Li4Hf2ZnIn5 (I4/mmm)

This crystal was derived from Mg2HfZn3 (P4/mmm) by replacing Mg by Li, then replacing 83.3% of the Zn by In in an ordered pattern.

Method
The geometry is from r2SCAN (500 eV cutoff) under symmetry constraints. Values from PBEsol, the machine-learned potential PET-OMAD-S and the hybrid HISS follow a separate relaxation.

Computing times, on virtual CPUs of a shared AMD EPYC server
Method | k-points | One run
r2SCAN | 8×8×8 | 2.3 min on 1 CPU
PBEsol | 8×8×8 | 62 s on 1 CPU
r2SCAN+SOC | 8×8×8 | 69 s on 4 CPUs
HISS | 8×8×8 | 85 s on 16 CPUs
HSE06 | 8×8×8 | 87 s on 16 CPUs
PET-OMAD-S | n/a | under 1 s on 1 CPU
One run is the wall time to compute the 12-atom cell from scratch, at fixed geometry with those k-points, plus any analysis of its bands, orbitals and charges, which differs between methods.

HISS tends to make a metal's bands too wide and its moments too large, so a GGA is often nearer to measurement. HISS is a doubly range-separated hybrid on PBE, with exact exchange only at middle range. The density of states is a broadened average over interpolated bands, and can be 20% or more from the value at the Fermi level itself.

Structure
data_Li4Hf2ZnIn5
_symmetry_space_group_name_H-M 'I4/mmm'
_symmetry_Int_Tables_number 139
_cell_length_a 4.573
_cell_length_b 4.573
_cell_length_c 21.429
_cell_angle_alpha 90
_cell_angle_beta 90
_cell_angle_gamma 90
loop_
_atom_site_label
_atom_site_fract_x
_atom_site_fract_y
_atom_site_fract_z
Li1 0 0.5 0.0726
Zn1 0 0 0.5
In1 0 0 0
In2 0 0 0.3478
In3 0 0 0.1538
Hf1 0 0.5 0.25

Properties
Property | r2SCAN | PBEsol | PET-OMAD-S | HISS
Formation energy (eV/atom) | −0.273 | −0.249 | −0.251 | n/a
Volume per atom (Å³) | 18.67 | 18.20 | 18.35 | 18.68
Bulk modulus (GPa) | n/a | 57 | 49 | n/a
Density of states within 0.4 eV of E_F (states/eV per atom) | 0.34 | 0.37 | n/a | 0.29
Shear modulus (GPa) | n/a | 34 | 24 | n/a
Debye temperature from elasticity (K) | n/a | 264 | 223 | n/a

It has no band gap in r2SCAN, and the states at the Fermi level are mainly In p and Hf d. It has none in HISS or HSE06 either.

Stability
At 0 K, r2SCAN finds no imaginary vibration at the zone centre. Its r2SCAN energy of mixing from Li2HfZn3 and Li2HfIn3 in the P4/mmm structure is +5 meV/atom.